Relaxed structures from a DFT study of interstitial H in C (Fd-3m)

They can include metastable forms and reference structures, such as a clean host or a free molecule. Learned potentials proposed many of the starting structures, and made any amorphous part.

A periodic cell (C280H, atomic moments summing to 0.7 μB), relaxed in r2SCAN:
281
Lattice="0 -7.1195 10.6792 -7.1195 -10.6792 0 10.6792 0 -7.1195" pbc="T T T"
C 9.361 -1.331 -6.678
H 3.56 -9.787 -6.232
C 4.878 -7.568 -5.782
C 6.671 -5.785 -5.784
C 8.455 -4.004 -5.785
C 8.46 -0.429 -5.782
C 2.907 -9.136 -5.577
C 5.78 -6.677 -4.894
C 7.565 -4.895 -4.895
C 5.788 -3.114 -4.896
C 9.347 -3.113 -4.898
C 7.57 -1.331 -4.896
C 2.176 -10.2 -4.845
C 3.97 -8.404 -4.844
C 3.112 -11.108 -4.009
C 1.293 -9.336 -3.962
C 4.878 -9.341 -4.009
C 6.671 -7.566 -4.007
C 3.106 -7.522 -3.962
C 4.893 -5.78 -4.002
C 6.677 -4.004 -4.005
C 4.899 -2.226 -4.008
C 8.458 -2.222 -4.007
C 6.674 -0.443 -4.004
C 2.226 -12.01 -3.117
C 0.426 -10.23 -3.094
C 4 -10.229 -3.115
C 5.78 -8.455 -3.117
C 2.211 -8.44 -3.092
C 0.438 -6.669 -3.108
C 4.002 -6.655 -3.093
C 7.563 -6.676 -3.116
C 2.223 -4.891 -3.112
C 5.788 -4.895 -3.115
C 4.01 -3.117 -3.118
C 7.568 -3.114 -3.117
C 5.79 -1.336 -3.118
C 3.115 -12.902 -2.226
C -2.218 -11.127 -2.231
C 1.333 -11.122 -2.22
C 4.89 -11.121 -2.226
C -0.455 -9.342 -2.213
C 3.109 -9.339 -2.219
C 1.327 -7.556 -2.211
C 4.893 -7.562 -2.221
C -0.45 -5.783 -2.222
C 3.115 -5.774 -2.214
C 6.677 -5.785 -2.224
C 1.337 -4.008 -2.228
C 4.899 -4.005 -2.226
C 8.457 -4.004 -2.226
C 3.122 -2.23 -2.231
C 6.678 -2.226 -2.226
C 2.226 -13.795 -1.335
C 0.447 -12.016 -1.334
C 4.003 -12.013 -1.335
C -1.337 -10.235 -1.331
C 2.223 -10.232 -1.331
C 5.781 -10.233 -1.336
C -3.115 -8.457 -1.336
C 0.439 -8.451 -1.326
C 4.003 -8.453 -1.331
C 7.563 -8.454 -1.337
C -1.339 -6.674 -1.332
C 2.223 -6.669 -1.326
C 5.787 -6.675 -1.333
C 0.444 -4.895 -1.335
C 4.01 -4.894 -1.33
C 7.569 -4.896 -1.335
C 2.234 -3.125 -1.341
C 5.791 -3.119 -1.335
C 4.018 -1.343 -1.342
C -3.983 -11.138 -0.459
C 1.349 -2.246 -0.458
C 3.116 -14.685 -0.445
C 1.336 -12.905 -0.444
C 4.893 -12.903 -0.445
C -0.444 -11.125 -0.443
C 3.114 -11.124 -0.443
C -2.224 -9.346 -0.444
C 1.333 -9.343 -0.441
C 4.894 -9.343 -0.443
C -4.01 -7.568 -0.443
C -0.449 -7.563 -0.44
C 3.114 -7.562 -0.441
C 6.676 -7.565 -0.443
C -2.229 -5.785 -0.444
C 1.334 -5.782 -0.441
C 4.899 -5.787 -0.442
C 8.458 -5.786 -0.444
C -0.444 -4.007 -0.446
C 3.122 -4.01 -0.445
C 6.681 -4.008 -0.444
C 4.904 -2.231 -0.448
C -6.467 -10.443 0.237
C 0.449 -13.796 0.447
C 4.005 -13.796 0.446
C -1.331 -12.017 0.445
C 2.225 -12.015 0.447
C 5.782 -12.014 0.446
C -3.11 -10.239 0.44
C 0.445 -10.235 0.447
C 4.004 -10.234 0.446
C -4.9 -8.47 0.442
C -1.337 -8.454 0.448
C 2.224 -8.454 0.447
C 5.786 -8.454 0.447
C -3.119 -6.677 0.447
C 0.443 -6.674 0.447
C 4.007 -6.675 0.448
C 7.568 -6.675 0.447
C -1.336 -4.895 0.445
C 2.228 -4.896 0.447
C 5.79 -4.897 0.447
C 9.348 -4.898 0.446
C 0.45 -3.119 0.44
C 4.018 -3.126 0.445
C 2.268 -1.377 0.437
C 1.339 -14.687 1.338
C -3.983 -12.924 1.332
C -0.442 -12.905 1.335
C 3.115 -12.906 1.338
C -5.735 -11.174 1.301
C -2.222 -11.126 1.333
C 1.335 -11.124 1.336
C 4.893 -11.124 1.336
C -4.006 -9.349 1.33
C -0.446 -9.345 1.336
C 3.115 -9.344 1.336
C 6.676 -9.343 1.337
C -2.228 -7.565 1.336
C 1.334 -7.564 1.336
C 4.896 -7.565 1.337
C 8.459 -7.564 1.337
C -0.446 -5.784 1.335
C 3.116 -5.786 1.337
C 6.678 -5.786 1.338
C 10.239 -5.789 1.335
C 1.336 -4.007 1.334
C 4.901 -4.01 1.336
C -0.44 -2.224 1.33
C 4.008 -15.59 2.229
C -1.333 -13.794 2.225
C 2.226 -13.797 2.229
C -6.672 -12.01 2.209
C -3.112 -12.016 2.223
C 0.445 -12.014 2.225
C 4.004 -12.015 2.227
C -4.899 -10.236 2.209
C -1.336 -10.234 2.225
C 2.225 -10.234 2.225
C 5.785 -10.234 2.225
C -3.118 -8.457 2.223
C 0.444 -8.454 2.225
C 4.006 -8.455 2.226
C 7.568 -8.453 2.227
C -1.336 -6.674 2.224
C 2.225 -6.675 2.226
C 5.788 -6.675 2.227
C 9.361 -6.677 2.229
C 0.445 -4.895 2.225
C 4.006 -4.897 2.225
C 7.569 -4.896 2.229
C 2.227 -3.118 2.223
C 1.34 -16.461 3.131
C -0.448 -14.682 3.117
C 3.112 -14.688 3.131
C -5.786 -12.901 3.111
C -2.227 -12.904 3.115
C 1.332 -12.901 3.117
C 4.892 -12.906 3.118
C -4.01 -11.122 3.111
C -0.446 -11.122 3.114
C 3.115 -11.124 3.115
C 6.674 -11.124 3.115
C -2.228 -9.344 3.113
C 1.335 -9.343 3.114
C 4.896 -9.344 3.115
C 8.459 -9.341 3.115
C -0.446 -7.564 3.114
C 3.116 -7.565 3.115
C 6.678 -7.562 3.117
C -2.225 -5.785 3.114
C 1.335 -5.784 3.114
C 4.896 -5.784 3.115
C -0.445 -4.003 3.113
C 3.115 -4.005 3.114
C -1.337 -15.572 4.006
C 2.175 -15.524 4.039
C -3.117 -13.793 4.005
C 0.423 -13.773 4.008
C 4 -13.795 4.009
C -4.898 -12.011 4.001
C -1.342 -12.009 4.004
C 2.224 -12.012 4.005
C 5.784 -12.015 4.005
C -3.118 -10.233 4.002
C 0.444 -10.232 4.003
C 4.006 -10.234 4.004
C 7.568 -10.233 4.004
C -1.337 -8.454 4.003
C 2.225 -8.455 4.003
C 5.788 -8.454 4.004
C 0.445 -6.675 4.003
C 4.006 -6.674 4.004
C 7.566 -6.67 4.009
C -1.334 -4.895 4.004
C 2.225 -4.894 4.003
C 0.445 -3.113 4.002
C -0.449 -16.459 4.899
C -2.228 -14.681 4.895
C 1.292 -14.642 4.903
C -4.009 -12.902 4.892
C -0.458 -12.893 4.895
C 3.11 -12.899 4.9
C -2.23 -11.122 4.893
C 1.332 -11.123 4.892
C 4.896 -11.123 4.895
C -4.009 -9.344 4.893
C -0.447 -9.343 4.892
C 3.116 -9.345 4.892
C 6.678 -9.342 4.893
C -2.226 -7.564 4.893
C 1.335 -7.565 4.892
C 4.897 -7.564 4.892
C -0.444 -5.785 4.893
C 3.115 -5.784 4.893
C 1.335 -4.003 4.893
C -3.116 -15.573 5.783
C 0.423 -15.56 5.798
C -4.896 -13.793 5.783
C -1.345 -13.787 5.787
C 2.21 -13.773 5.798
C -3.121 -12.011 5.783
C 0.437 -12.008 5.785
C 4.004 -12.012 5.785
C -1.339 -10.231 5.781
C 2.226 -10.237 5.78
C 0.446 -8.456 5.781
C 4.009 -8.456 5.78
C -1.334 -6.675 5.783
C 2.227 -6.676 5.78
C 5.784 -6.673 5.784
C 0.446 -4.895 5.783
C -2.223 -16.463 6.671
C -4.006 -14.682 6.673
C -0.458 -14.676 6.682
C -2.232 -12.9 6.675
C 1.326 -12.894 6.68
C -4.009 -11.123 6.674
C -0.45 -11.125 6.669
C 3.116 -11.123 6.674
C -2.228 -9.343 6.673
C 1.337 -9.35 6.666
C -0.443 -7.566 6.67
C 3.121 -7.568 6.665
C 1.337 -5.786 6.67
C -3.104 -17.355 7.552
C -4.893 -15.576 7.56
C -1.341 -15.571 7.57
C -3.118 -13.792 7.565
C -1.339 -12.013 7.565
C -3.117 -10.234 7.564
C 0.444 -10.245 7.553
C -1.333 -8.457 7.56
C 2.233 -8.462 7.551
C 0.45 -6.68 7.558
C -3.985 -16.468 8.433
C -0.442 -9.364 8.433
C 1.349 -7.578 8.431
C -5.786 -14.688 8.457
C -2.23 -14.682 8.457
C -4.008 -12.905 8.456
C -2.228 -11.124 8.454
C -4.853 -17.362 9.302
C -4.898 -13.797 9.347
C -3.117 -12.015 9.345
C -1.333 -10.238 9.341
C 0.454 -8.496 9.302
C -5.736 -16.498 10.184
C -0.41 -7.614 10.184

A periodic cell (C280H, charge +1), relaxed in r2SCAN:
281
Lattice="0 -7.1195 10.6792 -7.1195 -10.6792 0 10.6792 0 -7.1195" pbc="T T T"
C 4.005 -10.234 -6.673
C 9.345 -1.335 -6.673
C 3.116 -9.344 -5.783
C 4.895 -7.565 -5.784
C 6.675 -5.785 -5.783
C 8.454 -4.005 -5.783
C 8.456 -0.445 -5.783
C 2.227 -10.234 -4.894
C 4.007 -8.454 -4.894
C 5.786 -6.675 -4.894
C 7.565 -4.896 -4.894
C 5.784 -3.119 -4.89
C 9.345 -3.115 -4.895
C 7.566 -1.336 -4.895
C 3.116 -11.124 -4.004
C 1.336 -9.345 -4.005
C 4.895 -9.344 -4.004
C 3.115 -7.565 -4.005
C 6.675 -7.565 -4.004
C 4.895 -5.786 -4.003
C 6.675 -4.006 -4.003
C 4.892 -2.24 -3.989
C 8.456 -2.225 -4.004
C 6.675 -0.447 -4.005
C 2.227 -12.014 -3.115
C 0.445 -10.233 -3.115
C 4.007 -10.234 -3.114
C 2.226 -8.455 -3.114
C 5.786 -8.455 -3.114
C 0.447 -6.675 -3.112
C 4.005 -6.676 -3.114
C 7.566 -6.676 -3.115
C 2.224 -4.897 -3.111
C 5.785 -4.896 -3.113
C 4.003 -3.123 -3.105
C 7.566 -3.115 -3.115
C 5.783 -1.337 -3.112
C 3.115 -12.903 -2.224
C -2.226 -11.125 -2.221
C 1.336 -11.124 -2.226
C 4.896 -11.124 -2.224
C -0.445 -9.344 -2.224
C 3.115 -9.344 -2.225
C 1.336 -7.565 -2.224
C 4.895 -7.565 -2.225
C -0.446 -5.786 -2.223
C 3.115 -5.786 -2.224
C 6.676 -5.785 -2.226
C 1.333 -4.007 -2.222
C 4.894 -4.007 -2.222
C 8.456 -4.003 -2.226
C 3.113 -2.229 -2.218
C 6.675 -2.224 -2.226
C 2.227 -13.793 -1.335
C 0.447 -12.013 -1.336
C 4.007 -12.014 -1.335
C -1.334 -10.233 -1.334
C 2.226 -10.233 -1.336
C 5.786 -10.234 -1.334
C -3.115 -8.455 -1.334
C 0.446 -8.454 -1.334
C 4.006 -8.454 -1.335
C 7.566 -8.455 -1.335
C -1.334 -6.675 -1.334
C 2.226 -6.675 -1.334
C 5.787 -6.675 -1.337
C 0.445 -4.896 -1.333
C 4.006 -4.895 -1.334
C 7.568 -4.894 -1.339
C 2.223 -3.117 -1.331
C 5.786 -3.113 -1.337
C 4.005 -1.334 -1.332
C 8.46 -5.782 -0.45
C 6.68 -3.999 -0.452
C 3.116 -14.682 -0.444
C 1.338 -12.901 -0.447
C 4.896 -12.903 -0.445
C -4.005 -11.124 -0.442
C -0.443 -11.122 -0.446
C 3.116 -11.123 -0.445
C -2.225 -9.344 -0.445
C 1.336 -9.344 -0.445
C 4.895 -9.344 -0.445
C -4.005 -7.565 -0.444
C -0.445 -7.565 -0.444
C 3.115 -7.565 -0.446
C 6.677 -7.563 -0.447
C -2.225 -5.786 -0.444
C 1.336 -5.785 -0.443
C 4.897 -5.783 -0.449
C -0.446 -4.006 -0.443
C 3.116 -4.004 -0.445
C 1.333 -2.226 -0.441
C 4.897 -2.22 -0.448
C 0.45 -13.79 0.441
C 4.008 -13.793 0.445
C -1.332 -12.009 0.442
C 2.228 -12.012 0.444
C 5.786 -12.014 0.446
C -3.114 -10.233 0.446
C 0.447 -10.232 0.445
C 4.007 -10.233 0.446
C -4.894 -8.455 0.446
C -1.335 -8.454 0.445
C 2.226 -8.454 0.445
C 5.788 -8.455 0.444
C -3.114 -6.675 0.446
C 0.445 -6.674 0.446
C 4.007 -6.674 0.441
C 7.575 -6.673 0.436
C -1.335 -4.895 0.446
C 2.226 -4.894 0.446
C 5.793 -4.888 0.432
C 9.349 -4.893 0.444
C 0.445 -3.116 0.447
C 4.007 -3.106 0.438
C 2.224 -1.335 0.447
C 1.345 -14.677 1.33
C -4.003 -12.902 1.335
C -0.439 -12.894 1.329
C 3.118 -12.901 1.334
C -5.785 -11.124 1.336
C -2.224 -11.122 1.334
C 1.337 -11.121 1.333
C 4.895 -11.124 1.336
C -4.005 -9.344 1.336
C -0.446 -9.344 1.335
C 3.114 -9.344 1.335
C 6.674 -9.345 1.336
C -2.226 -7.565 1.336
C 1.334 -7.566 1.336
C 4.894 -7.561 1.33
C 8.455 -7.563 1.336
C -0.447 -5.786 1.336
C 3.117 -5.787 1.331
C 6.699 -5.773 1.31
C 10.234 -5.785 1.338
C 1.335 -4.006 1.337
C 4.907 -3.982 1.314
C -0.445 -2.225 1.336
C 4.006 -15.574 2.226
C -1.325 -13.777 2.216
C 2.233 -13.789 2.224
C -6.673 -12.015 2.226
C -3.113 -12.012 2.224
C 0.45 -12.008 2.224
C 4.007 -12.014 2.226
C -4.894 -10.234 2.226
C -1.334 -10.233 2.225
C 2.226 -10.234 2.227
C 5.786 -10.236 2.225
C -3.114 -8.455 2.225
C 0.444 -8.456 2.226
C 4.011 -8.457 2.227
C 7.563 -8.455 2.225
C -1.335 -6.676 2.226
C 2.223 -6.672 2.227
C 5.812 -6.67 2.196
C 9.346 -6.674 2.226
C 0.443 -4.895 2.225
C 4.006 -4.872 2.201
C 7.583 -4.885 2.216
C 2.227 -3.116 2.226
C 5.022 -5.657 2.966
C 1.341 -16.46 3.113
C 3.118 -14.682 3.115
C -0.408 -14.646 3.098
C -5.784 -12.905 3.117
C -2.222 -12.898 3.112
C 1.345 -12.895 3.113
C 4.896 -12.904 3.115
C -4.004 -11.123 3.115
C -0.445 -11.123 3.115
C 3.116 -11.124 3.116
C 6.674 -11.125 3.116
C 1.328 -9.35 3.117
C 4.893 -9.35 3.117
C -2.226 -9.345 3.115
C 8.453 -9.344 3.117
C -0.447 -7.566 3.116
C 3.095 -7.585 3.111
C 6.674 -7.559 3.12
C -2.225 -5.785 3.115
C 1.329 -5.787 3.116
C -0.445 -4.005 3.116
C 3.119 -4.005 3.121
C 2.23 -15.572 4.005
C -1.276 -15.515 3.987
C -3.112 -13.789 4.003
C 0.463 -13.777 4.003
C 4.008 -13.793 4.006
C -4.893 -12.014 4.005
C -1.333 -12.012 4.005
C 2.229 -12.012 4.005
C 5.786 -12.016 4.006
C -3.114 -10.235 4.005
C 0.442 -10.238 4.008
C 4.004 -10.24 4.008
C 7.564 -10.235 4.006
C -1.336 -8.456 4.006
C 2.207 -8.474 4.017
C 5.776 -8.461 4.007
C 0.44 -6.677 4.008
C 7.571 -6.672 4.003
H 4.74 -6.085 3.983
C -1.334 -4.895 4.005
C 2.218 -4.902 4.006
C 0.446 -3.116 4.006
C 3.862 -6.811 4.134
C -0.437 -16.462 4.887
C -2.223 -14.677 4.886
C 1.34 -14.68 4.893
C -4.005 -12.903 4.896
C -0.441 -12.9 4.894
C 3.117 -12.904 4.895
C -2.225 -11.124 4.896
C 1.334 -11.126 4.897
C 4.895 -11.127 4.897
C 3.107 -9.36 4.904
C -4.004 -9.344 4.895
C -0.449 -9.347 4.897
C 6.673 -9.346 4.898
C -2.225 -7.565 4.894
C 1.32 -7.572 4.903
C 4.877 -7.616 4.939
C -0.446 -5.785 4.896
C 3.07 -5.799 4.931
C 1.333 -4.006 4.898
C -3.114 -15.582 5.786
C 0.448 -15.571 5.785
C -4.894 -13.795 5.784
C -1.331 -13.793 5.784
C 2.227 -13.793 5.786
C -3.113 -12.014 5.785
C 0.447 -12.015 5.787
C 4.006 -12.017 5.787
C -1.336 -10.236 5.787
C 2.22 -10.243 5.792
C 0.437 -8.461 5.791
C 3.99 -8.488 5.819
C -1.334 -6.675 5.784
C 2.194 -6.689 5.816
C 5.777 -6.676 5.79
C 0.443 -4.897 5.789
C -2.228 -16.466 6.68
C -4.006 -14.685 6.675
C -0.445 -14.684 6.676
C -2.225 -12.905 6.674
C 1.335 -12.906 6.677
C -4.005 -11.125 6.675
C -0.446 -11.126 6.676
C 3.114 -11.13 6.68
C -2.227 -9.345 6.676
C 1.33 -9.349 6.68
C -0.449 -7.565 6.678
C 3.104 -7.574 6.694
C 1.322 -5.788 6.689
C -3.117 -17.357 7.572
C -4.896 -15.576 7.568
C -1.334 -15.575 7.566
C -3.113 -13.796 7.565
C -1.334 -12.015 7.566
C -3.115 -10.236 7.565
C 0.442 -10.237 7.569
C -1.336 -8.456 7.567
C 2.219 -8.461 7.576
C 0.438 -6.677 7.573
C -4.007 -16.465 8.458
C -5.784 -14.683 8.456
C -2.225 -14.685 8.455
C -4.005 -12.904 8.455
C -2.226 -11.125 8.456
C -0.447 -9.345 8.458
C 1.331 -7.566 8.462
C -4.896 -17.355 9.348
C -4.893 -13.794 9.345
C -3.114 -12.015 9.345
C -1.336 -10.236 9.346
C 0.444 -8.456 9.348
C -5.785 -16.464 10.236
C -0.446 -7.565 10.237

A periodic cell (C280H, charge +1), relaxed in r2SCAN:
281
Lattice="0 -7.1195 10.6792 -7.1195 -10.6792 0 10.6792 0 -7.1195" pbc="T T T"
C 4.006 -10.231 -6.675
C 9.34 -1.329 -6.674
C 3.114 -9.345 -5.784
C 4.893 -7.566 -5.783
C 6.672 -5.789 -5.781
C 8.452 -4.013 -5.776
C 8.451 -0.446 -5.779
C 2.225 -10.234 -4.893
C 4.005 -8.455 -4.893
C 5.783 -6.676 -4.892
C 7.562 -4.899 -4.89
C 5.777 -3.121 -4.884
C 9.343 -3.114 -4.894
C 7.561 -1.336 -4.888
C 3.114 -11.123 -4.005
C 1.334 -9.344 -4.003
C 4.894 -9.344 -4.004
C 3.114 -7.565 -4.003
C 6.674 -7.565 -4.005
C 4.893 -5.786 -4.002
C 6.672 -4.006 -4.001
C 4.889 -2.225 -3.998
C 8.453 -2.223 -4.004
C 6.671 -0.445 -4.001
C 2.225 -12.012 -3.115
C 0.444 -10.234 -3.113
C 4.005 -10.233 -3.115
C 2.225 -8.454 -3.113
C 5.785 -8.454 -3.115
C 0.445 -6.675 -3.114
C 4.005 -6.675 -3.113
C 7.565 -6.673 -3.117
C 2.224 -4.895 -3.113
C 5.783 -4.894 -3.113
C 4.002 -3.116 -3.112
C 7.565 -3.111 -3.116
C 5.783 -1.335 -3.111
C 3.116 -12.899 -2.227
C -2.226 -11.123 -2.223
C 1.334 -11.122 -2.225
C 4.895 -11.122 -2.225
C -0.446 -9.343 -2.224
C 3.115 -9.344 -2.224
C 1.334 -7.564 -2.223
C 4.895 -7.565 -2.223
C -0.446 -5.785 -2.223
C 3.113 -5.785 -2.223
C 6.676 -5.781 -2.228
C 1.333 -4.004 -2.224
C 4.892 -4.005 -2.222
C 8.457 -3.994 -2.234
C 3.114 -2.224 -2.223
C 6.674 -2.223 -2.225
C 7.568 -4.876 -1.352
C 2.227 -13.786 -1.339
C 0.445 -12.012 -1.335
C 4.006 -12.011 -1.336
C -1.335 -10.233 -1.334
C 2.225 -10.233 -1.334
C 5.786 -10.233 -1.334
C -3.113 -8.453 -1.334
C 0.445 -8.454 -1.334
C 4.005 -8.453 -1.333
C 7.568 -8.452 -1.339
C -1.335 -6.675 -1.334
C 2.224 -6.674 -1.334
C 5.787 -6.671 -1.336
C 0.444 -4.894 -1.335
C 4.004 -4.895 -1.333
C 2.225 -3.114 -1.335
C 5.784 -3.113 -1.335
C 4.005 -1.334 -1.334
C 3.121 -14.672 -0.451
C 6.684 -7.563 -0.45
C 8.47 -5.746 -0.483
C 1.335 -12.9 -0.447
C 4.895 -12.901 -0.446
C -4.004 -11.123 -0.445
C -0.446 -11.123 -0.444
C 3.114 -11.123 -0.445
C -2.225 -9.343 -0.444
C 1.334 -9.344 -0.444
C 4.896 -9.344 -0.443
C -4.004 -7.563 -0.445
C -0.446 -7.564 -0.444
C 3.114 -7.564 -0.443
C -2.226 -5.786 -0.443
C 1.334 -5.784 -0.444
C 4.894 -5.785 -0.444
C -0.446 -4.004 -0.443
C 3.114 -4.004 -0.444
C 6.676 -3.999 -0.448
C 1.336 -2.224 -0.445
C 4.895 -2.224 -0.444
C 0.446 -13.79 0.443
C 4.008 -13.788 0.444
C -1.334 -12.013 0.445
C 2.224 -12.012 0.445
C 5.782 -12.015 0.447
C -3.114 -10.233 0.445
C 0.445 -10.234 0.445
C 4.002 -10.236 0.447
C -4.893 -8.453 0.446
C -1.334 -8.454 0.446
C 2.224 -8.454 0.446
C -3.115 -6.676 0.447
C 0.445 -6.674 0.445
C 4.004 -6.674 0.446
C 7.587 -6.623 0.388
C -1.336 -4.896 0.447
C 2.225 -4.894 0.445
C 5.785 -4.893 0.443
C 9.354 -4.875 0.435
C 0.446 -3.113 0.444
C 4.005 -3.114 0.444
C 2.226 -1.334 0.445
C 5.786 -8.452 0.454
C 8.611 -7.424 1.193
C 1.337 -14.676 1.332
C -4.004 -12.903 1.335
C -0.445 -12.902 1.335
C 3.112 -12.903 1.335
C -5.784 -11.123 1.334
C -2.225 -11.123 1.335
C 1.333 -11.124 1.335
C 4.88 -11.136 1.338
C 6.64 -9.383 1.349
C -4.005 -9.343 1.335
C -0.446 -9.344 1.335
C 3.111 -9.346 1.336
C -2.225 -7.564 1.335
C 1.334 -7.564 1.335
C 4.889 -7.567 1.338
C -0.445 -5.784 1.335
C 3.114 -5.784 1.336
C 6.683 -5.779 1.332
C 10.264 -5.753 1.322
C 1.335 -4.003 1.334
C 4.895 -4.003 1.336
C -0.446 -2.224 1.333
H 7.673 -7.672 1.777
C 4.018 -15.56 2.223
C -1.334 -13.793 2.225
C 2.226 -13.792 2.224
C -6.675 -12.012 2.223
C -3.114 -12.013 2.225
C 0.445 -12.014 2.225
C 3.998 -12.021 2.228
C 5.755 -10.265 2.24
C -4.894 -10.233 2.225
C -1.334 -10.233 2.225
C 2.222 -10.236 2.227
C -3.114 -8.454 2.225
C 0.445 -8.454 2.224
C 3.998 -8.458 2.228
C -1.334 -6.675 2.224
C 2.225 -6.674 2.224
C 5.779 -6.684 2.227
C 9.383 -6.641 2.213
C 0.447 -4.893 2.223
C 4.006 -4.895 2.225
C 7.567 -4.889 2.221
C 2.226 -3.113 2.224
C 7.424 -8.611 2.369
C 1.331 -16.463 3.106
C -0.445 -14.682 3.115
C 3.114 -14.682 3.113
C -5.784 -12.902 3.113
C -2.225 -12.903 3.115
C 1.333 -12.904 3.115
C 4.891 -12.908 3.117
C -4.005 -11.123 3.115
C -0.446 -11.124 3.115
C 3.108 -11.128 3.118
C 6.666 -11.139 3.124
C 4.874 -9.354 3.125
C 8.451 -9.367 3.139
C -2.225 -9.343 3.114
C 1.332 -9.344 3.115
C -0.444 -7.563 3.113
C 3.112 -7.565 3.116
C -2.225 -5.784 3.114
C 1.337 -5.782 3.112
C 4.894 -5.785 3.118
C -0.443 -4.001 3.111
C 3.115 -4.003 3.114
C 6.622 -7.585 3.172
C -1.334 -15.573 4.005
C 2.226 -15.576 4.004
C -3.113 -13.793 4.004
C 0.445 -13.793 4.005
C 4.003 -13.796 4.007
C -4.893 -12.012 4.004
C -1.335 -12.013 4.005
C 2.222 -12.017 4.007
C 5.779 -12.023 4.012
C 7.551 -10.257 4.029
C -3.114 -10.233 4.005
C 0.444 -10.235 4.005
C 3.994 -10.241 4.012
C -1.333 -8.453 4.002
C 2.223 -8.455 4.004
C 5.747 -8.472 4.043
C 0.449 -6.671 4
C 4.001 -6.676 4.008
C 7.563 -6.685 4.011
C -1.332 -4.89 3.998
C 2.227 -4.893 4.004
C 0.447 -3.112 4.002
C -0.449 -16.465 4.896
C -2.225 -14.682 4.896
C 1.333 -14.685 4.894
C -4.005 -12.903 4.894
C -0.447 -12.903 4.896
C 3.112 -12.906 4.896
C -2.226 -11.123 4.896
C 1.331 -11.125 4.896
C 4.889 -11.129 4.9
C 6.663 -9.353 4.914
C -4.005 -9.343 4.894
C -0.445 -9.342 4.893
C 3.108 -9.345 4.899
C -2.222 -7.56 4.888
C 1.339 -7.561 4.89
C 4.877 -7.567 4.912
C -0.438 -5.777 4.885
C 3.115 -5.782 4.895
C 1.337 -4 4.892
C -3.113 -15.572 5.785
C 0.445 -15.576 5.785
C -4.893 -13.791 5.784
C -1.334 -13.793 5.785
C 2.224 -13.796 5.786
C -3.115 -12.014 5.786
C 0.444 -12.015 5.786
C 4.001 -12.017 5.788
C -1.334 -10.233 5.786
C 2.222 -10.236 5.786
C 0.453 -8.452 5.776
C 3.995 -8.457 5.794
C -1.325 -6.664 5.767
C 2.228 -6.672 5.783
C 5.781 -6.676 5.79
C 0.45 -4.889 5.78
C -2.227 -16.463 6.676
C -4.003 -14.681 6.673
C -0.446 -14.684 6.675
C -2.226 -12.903 6.675
C 1.333 -12.905 6.676
C -4.007 -11.124 6.676
C -0.447 -11.124 6.676
C 3.111 -11.125 6.677
C -2.23 -9.34 6.675
C 1.335 -9.342 6.674
C -0.422 -7.551 6.651
C 3.112 -7.564 6.678
C 1.343 -5.777 6.67
C -1.311 -8.452 7.541
C -3.115 -17.353 7.566
C -4.889 -15.569 7.563
C -1.335 -15.574 7.565
C -3.113 -13.793 7.565
C -1.334 -12.016 7.565
C -3.114 -10.24 7.572
C 0.445 -10.234 7.563
C 2.225 -8.453 7.566
C 0.46 -6.665 7.557
C -4.003 -16.461 8.455
C -5.778 -14.676 8.452
C -2.225 -14.683 8.455
C -4.005 -12.905 8.455
C -2.226 -11.128 8.457
C -0.442 -9.34 8.457
C 1.34 -7.561 8.453
C -4.892 -17.351 9.345
C -4.893 -13.792 9.345
C -3.117 -12.019 9.347
C -1.338 -10.237 9.342
C 0.45 -8.452 9.343
C -5.782 -16.46 10.233
C -0.44 -7.563 10.228
